Computed properties of W2MoSnC4 (P3m1)

W2MoSnC4 was built from W2MoSiC4 (P3m1; itself made from SiC by substitution) by replacing Si by Sn.

How was it computed?
Our DFT code relaxed the cell in r2SCAN, with our DFT code's soft PAW datasets, plane waves to 500 eV, Gaussian smearing of 0.1 eV. A copy was also relaxed with the hybrid HSE06 (our DFT code) and PBEsol (our DFT code).

Computing times, on virtual CPUs of a shared AMD EPYC server
Method | k-points | One run
r2SCAN (our DFT code) | 14×14×4 | 60 s on 1 CPU
r2SCAN (VASP) | 14×14×4 | not given
PBEsol (our DFT code) | 14×14×4 | 42 s on 1 CPU
r2SCAN-L (VASP) | 14×14×4 | not given
r2SCAN+rVV10 (our DFT code) | 14×14×4 | 48 s on 1 CPU
HSE06 (our DFT code) | 11×11×3 | 57 s on 4 CPUs
HSE12s+SOC (our DFT code) | 11×11×3 | 2.8 min on 16 CPUs
PBEsol+DMFT (w2dynamics) | 14×14×6 | not given
One run is the wall time to compute the 8-atom cell from scratch, at fixed geometry with those k-points, plus any analysis of its bands, orbitals and charges, which differs between methods. DMFT's k-points and times are for primitive cells, which can have fewer atoms, and one run covers its bands and all the iterations of its loop.

The cell's proportions changed by 36% as it relaxed. The formation energy's elemental references include diamond-cubic C. HSE06 tends to make a metal's bands too wide and its moments too large, so a GGA is often nearer to measurement. The density of states is a broadened average over interpolated bands, and can be 20% or more from the value at the Fermi level itself.

Where are the atoms?
data_W2MoSnC4
_symmetry_space_group_name_H-M 'P3m1'
_symmetry_Int_Tables_number 156
_cell_length_a 3.544
_cell_length_b 3.544
_cell_length_c 9.714
_cell_angle_alpha 90
_cell_angle_beta 90
_cell_angle_gamma 120
loop_
_atom_site_label
_atom_site_fract_x
_atom_site_fract_y
_atom_site_fract_z
C1 0 0 0.707
C2 0.6667 0.3333 0.2364
C3 0.3333 0.6667 0.4717
C4 0.3333 0.6667 0.0097
Sn1 0 0 0.9512
Mo1 0.3333 0.6667 0.2458
W1 0.6667 0.3333 0.4487
W2 0.3333 0.6667 0.6816

What does the calculation predict?
Property | Method and value
Formation energy (eV/atom) | r2SCAN gives 0.485, HSE06 gives 0.595, PBEsol gives 0.536
Volume per atom (Å³) | r2SCAN gives 13.21, HSE06 gives 13.00, PBEsol gives 12.98
Bulk modulus (GPa) | HSE06 gives 204, PBEsol gives 198
Density of states at E_F (states/eV per atom) | r2SCAN gives 0.35, HSE06 gives 0.24, PBEsol gives 0.32

It has no band gap in r2SCAN, and the states at the Fermi level are mainly W d and Mo d. It has none in HSE06 or HSE12s+SOC either. Dynamical mean-field theory (PBEsol+DMFT in w2dynamics; U = 3.2 eV and J = 0.53 eV on Mo d) describes the paramagnet at 600 K. Such results depend on U and J. The paramagnet is a Fermi liquid. It has a mass enhancement of 1.0 and no large unscreened d moment.

What is known of its stability?
At 0 K, r2SCAN finds no imaginary vibration at the zone centre. In r2SCAN it is unstable against its elements.